Relaxed structures: Tl2CO3

Films of Tl2CO3 with (001) faces were cut to different thicknesses. Each has the bulk's composition, and bare surfaces. The in-plane lattice was held at the bulk's, and all atoms relaxed.

Tl2CO3 (C2/m), relaxed in r2SCAN:
{"group": "C2/m", "cell": {"a": 12.546, "b": 5.407, "c": 7.578, "beta": 122.15}, "sites": [["C", "4i", 0.168, 0.5, 0.2001], ["O", "4i", 0.171, 0.5, 0.3716], ["O", "8j", 0.1658, 0.2934, 0.1114], ["Tl", "4i", 0.0913, 0, 0.3064], ["Tl", "4i", 0.1333, 0.5, 0.768]]}

Tl2CO3 (C2/m), relaxed in PBEsol:
{"group": "C2/m", "cell": {"a": 12.398, "b": 5.383, "c": 7.574, "beta": 122.5}, "sites": [["C", "4i", 0.1678, 0.5, 0.199], ["O", "4i", 0.17, 0.5, 0.3706], ["O", "8j", 0.1657, 0.2919, 0.1101], ["Tl", "4i", 0.0911, 0, 0.3049], ["Tl", "4i", 0.1305, 0.5, 0.7672]]}

Tl2CO3 (C2/m), relaxed in r2SCAN+rVV10:
{"group": "C2/m", "cell": {"a": 12.232, "b": 5.34, "c": 7.462, "beta": 122.83}, "sites": [["C", "4i", 0.1615, 0.5, 0.1937], ["O", "4i", 0.1667, 0.5, 0.3698], ["O", "8j", 0.1582, 0.2906, 0.1031], ["Tl", "4i", 0.0826, 0, 0.3056], ["Tl", "4i", 0.1348, 0.5, 0.7599]]}

Tl2CO3 (C2/m), relaxed in HSE06:
{"group": "C2/m", "cell": {"a": 13.602, "b": 5.436, "c": 7.836, "beta": 120.19}, "sites": [["C", "4i", 0.1863, 0.5, 0.2135], ["O", "4i", 0.1859, 0.5, 0.3756], ["O", "8j", 0.1852, 0.2957, 0.1287], ["Tl", "4i", 0.1108, 0, 0.3104], ["Tl", "4i", 0.1366, 0.5, 0.7894]]}

The (001) surface of Tl2CO3 (C2/m), 6.4 Å film, relaxed in r2SCAN:
12
Lattice="6.8323 0.0187 0 -2.1519 4.9587 0 0 0 17.7395" pbc="T T F"
O 1.573 0.683 6.864
Tl 1.122 3.433 7.125
Tl 4.53 1.966 7.299
C 0.883 0.383 7.875
O 0.069 1.25 8.422
O -1.192 4.155 8.422
O 3.888 0.467 9.317
O 2.997 2.52 9.317
C 3.074 1.334 9.865
Tl 4.107 4.729 10.441
Tl 0.682 3.242 10.614
O 2.383 1.034 10.876

The (001) surface of Tl2CO3 (C2/m), 6.4 Å film, relaxed in PBEsol:
12
Lattice="6.7579 -0.0013 0 -2.1429 4.9381 0 0 0 17.7395" pbc="T T F"
O 1.606 0.697 6.817
Tl 1.123 3.421 7.149
Tl 4.42 1.918 7.324
C 0.895 0.389 7.819
O 0.072 1.254 8.361
O -1.178 4.134 8.361
O 3.836 0.442 9.378
O 2.943 2.5 9.378
C 3.013 1.308 9.921
Tl 4.103 4.715 10.416
Tl 0.642 3.213 10.59
O 2.302 0.999 10.923

The (001) surface of Tl2CO3 (C2/m), 6.4 Å film, relaxed in r2SCAN+rVV10:
12
Lattice="6.674 -0.0138 0 -2.1255 4.8978 0 0 0 17.7395" pbc="T T F"
O 1.513 0.657 6.862
Tl 1.14 3.405 7.128
Tl 4.452 1.932 7.266
C 0.857 0.372 7.899
O 0.06 1.245 8.46
O -1.175 4.091 8.46
O 3.797 0.428 9.279
O 2.906 2.48 9.279
C 3 1.302 9.84
Tl 3.953 4.626 10.474
Tl 0.591 3.167 10.611
O 2.343 1.017 10.877

The (001) surface of Tl2CO3 (C2/m), 6.4 Å film, relaxed in HSE06:
12
Lattice="7.3109 0.2101 0 -2.1638 4.9862 0 0 0 17.7395" pbc="T T F"
O 1.557 0.676 6.776
Tl 1.037 3.413 7.053
Tl 4.816 2.09 7.377
C 0.847 0.368 7.767
O 0.031 1.227 8.304
O -1.246 4.171 8.304
O 4.25 0.63 9.435
O 3.363 2.673 9.435
C 3.434 1.49 9.973
Tl 4.612 4.964 10.363
Tl 1.081 3.432 10.686
O 2.724 1.182 10.963

The (001) surface of Tl2CO3 (C2/m), 12.8 Å film, relaxed in r2SCAN:
24
Lattice="6.8323 0.0187 0 -2.1519 4.9587 0 0 0 24.1312" pbc="T T F"
O 1.65 0.716 6.779
Tl 1.147 3.444 7.207
Tl 4.474 1.942 7.272
C 0.906 0.393 7.744
O 0.07 1.249 8.273
O -1.191 4.157 8.273
O 3.893 0.471 9.425
O 3.003 2.522 9.425
C 3.155 1.369 9.998
Tl 4.209 4.773 10.335
Tl 0.801 3.294 10.874
O 2.582 1.12 11.116
O 2.277 3.934 13.015
Tl 4.058 1.761 13.257
Tl 0.65 0.282 13.797
C 1.703 3.685 14.133
O 1.855 2.533 14.706
O 0.965 4.584 14.706
O 6.05 0.898 15.858
O 4.788 3.805 15.858
C 3.952 4.662 16.387
Tl 3.711 1.611 16.925
Tl 0.385 3.113 16.859
O 3.209 4.339 17.352

The (001) surface of Tl2CO3 (C2/m), 12.8 Å film, relaxed in PBEsol:
24
Lattice="6.7579 -0.0013 0 -2.1429 4.9381 0 0 0 24.1312" pbc="T T F"
O 1.681 0.729 6.764
Tl 1.161 3.438 7.246
Tl 4.399 1.909 7.305
C 0.925 0.401 7.726
O 0.084 1.258 8.253
O -1.167 4.14 8.253
O 3.868 0.457 9.476
O 2.975 2.513 9.476
C 3.122 1.355 10.046
Tl 4.207 4.76 10.338
Tl 0.789 3.277 10.88
O 2.531 1.098 11.159
O 2.26 3.915 12.972
Tl 4.002 1.737 13.252
Tl 0.585 0.254 13.793
C 1.669 3.658 14.086
O 1.816 2.5 14.655
O 0.923 4.557 14.655
O 5.958 0.873 15.878
O 4.707 3.756 15.878
C 3.866 4.612 16.406
Tl 0.392 3.104 16.827
Tl 3.631 1.576 16.885
O 3.11 4.284 17.367

The (001) surface of Tl2CO3 (C2/m), 12.8 Å film, relaxed in r2SCAN+rVV10:
24
Lattice="6.674 -0.0138 0 -2.1255 4.8978 0 0 0 24.1312" pbc="T T F"
O 1.586 0.688 6.826
Tl 1.161 3.414 7.245
Tl 4.405 1.912 7.295
C 0.886 0.385 7.83
O 0.073 1.251 8.377
O -1.162 4.097 8.377
O 3.783 0.423 9.427
O 2.893 2.474 9.427
C 3.051 1.324 10.004
Tl 4.049 4.667 10.419
Tl 0.683 3.207 10.893
O 2.493 1.082 11.131
O 2.229 3.878 13
Tl 4.039 1.753 13.238
Tl 0.673 0.292 13.712
C 1.671 3.635 14.127
O 1.829 2.486 14.704
O 0.939 4.536 14.704
O 5.884 0.862 15.754
O 4.649 3.709 15.754
C 3.836 4.575 16.302
Tl 0.317 3.048 16.837
Tl 3.561 1.545 16.887
O 3.136 4.271 17.305

The (001) surface of Tl2CO3 (C2/m), 12.8 Å film, relaxed in HSE06:
24
Lattice="7.3109 0.2101 0 -2.1638 4.9862 0 0 0 24.1312" pbc="T T F"
O 1.44 0.625 6.512
Tl 0.914 3.359 7.005
Tl 4.611 2.001 7.218
C 0.678 0.294 7.453
O -0.161 1.143 7.975
O -1.439 4.088 7.975
O 4.209 0.615 9.448
O 3.324 2.655 9.448
C 3.479 1.51 10.02
Tl 4.614 4.965 10.137
Tl 1.113 3.446 10.82
O 2.902 1.26 11.131
O 2.438 4.02 13
Tl 4.227 1.834 13.311
Tl 0.726 0.315 13.995
C 1.861 3.77 14.111
O 2.016 2.625 14.683
O 1.131 4.665 14.683
O 6.779 1.192 16.156
O 5.501 4.137 16.156
C 4.662 4.986 16.679
Tl 0.729 3.279 16.913
Tl 4.426 1.921 17.126
O 3.901 4.655 17.619

The (001) surface of Tl2CO3 (C2/m), 19.2 Å film, relaxed in r2SCAN:
36
Lattice="6.8323 0.0187 0 -2.1519 4.9587 0 0 0 30.5229" pbc="T T F"
O 1.651 0.716 6.765
Tl 1.142 3.442 7.202
Tl 4.459 1.935 7.285
C 0.905 0.393 7.729
O 0.069 1.249 8.257
O -1.193 4.156 8.257
O 3.891 0.47 9.449
O 3.001 2.521 9.449
C 3.154 1.369 10.025
Tl 4.219 4.777 10.333
Tl 0.804 3.295 10.855
O 2.582 1.12 11.144
O 2.326 3.956 12.937
Tl 4.072 1.767 13.299
Tl 0.627 0.272 13.766
C 1.713 3.69 14.029
O 1.848 2.53 14.591
O 0.958 4.58 14.591
O 6.065 0.904 15.932
O 4.803 3.812 15.932
C 4.048 4.703 16.494
Tl 0.453 3.143 16.757
Tl 3.841 1.667 17.224
O 3.435 4.437 17.586
O 5.331 2.313 19.379
Tl 0.276 0.12 19.668
Tl 1.542 3.616 20.19
C 4.759 2.065 20.498
O 4.912 0.913 21.074
O 4.022 2.964 21.074
O 1.012 2.167 22.266
O 0.122 4.218 22.266
C 0.176 3.023 22.794
Tl 3.454 1.499 23.238
Tl 4.619 4.951 23.321
O -0.57 2.699 23.758

The (001) surface of Tl2CO3 (C2/m), 19.2 Å film, relaxed in PBEsol:
36
Lattice="6.7579 -0.0013 0 -2.1429 4.9381 0 0 0 30.5229" pbc="T T F"
O 1.667 0.723 6.757
Tl 1.147 3.432 7.249
Tl 4.381 1.901 7.322
C 0.914 0.397 7.723
O 0.075 1.254 8.252
O -1.176 4.137 8.252
O 3.862 0.454 9.5
O 2.97 2.51 9.5
C 3.119 1.353 10.074
Tl 4.207 4.76 10.345
Tl 0.789 3.276 10.871
O 2.532 1.099 11.19
O 2.297 3.931 12.92
Tl 4.02 1.745 13.302
Tl 0.588 0.255 13.768
C 1.681 3.663 14.017
O 1.818 2.501 14.582
O 0.926 4.557 14.582
O 5.999 0.891 15.941
O 4.748 3.773 15.941
C 3.993 4.667 16.506
Tl 0.471 3.138 16.755
Tl 3.797 1.648 17.221
O 3.377 4.399 17.602
O 5.285 2.293 19.333
Tl 0.27 0.117 19.652
Tl 1.467 3.571 20.178
C 4.698 2.039 20.448
O 4.847 0.882 21.022
O 3.955 2.938 21.022
O 0.984 2.14 22.27
O 0.092 4.195 22.27
C 0.144 2.997 22.8
Tl 3.436 1.491 23.201
Tl 4.527 4.899 23.274
O -0.608 2.67 23.766

The (001) surface of Tl2CO3 (C2/m), 19.2 Å film, relaxed in r2SCAN+rVV10:
36
Lattice="6.674 -0.0138 0 -2.1255 4.8978 0 0 0 30.5229" pbc="T T F"
O 1.616 0.701 6.879
Tl 1.181 3.422 7.305
Tl 4.409 1.913 7.367
C 0.908 0.394 7.876
O 0.092 1.259 8.42
O -1.143 4.105 8.42
O 3.796 0.429 9.514
O 2.906 2.479 9.514
C 3.065 1.33 10.093
Tl 4.076 4.679 10.475
Tl 0.701 3.214 10.939
O 2.506 1.088 11.219
O 2.294 3.906 12.984
Tl 4.069 1.766 13.337
Tl 0.669 0.29 13.741
C 1.701 3.648 14.09
O 1.846 2.492 14.656
O 0.956 4.544 14.656
O 5.867 0.855 15.867
O 4.632 3.701 15.867
C 3.887 4.597 16.433
Tl 0.37 3.071 16.781
Tl 3.644 1.581 17.186
O 3.294 4.34 17.539
O 5.207 2.26 19.304
Tl 0.339 0.147 19.584
Tl 1.512 3.566 20.048
C 4.649 2.017 20.43
O 4.807 0.868 21.009
O 3.918 2.918 21.009
O 0.948 2.102 22.103
O 0.057 4.154 22.103
C 0.131 2.967 22.647
Tl 3.305 1.434 23.156
Tl 4.407 4.823 23.218
O -0.577 2.66 23.644
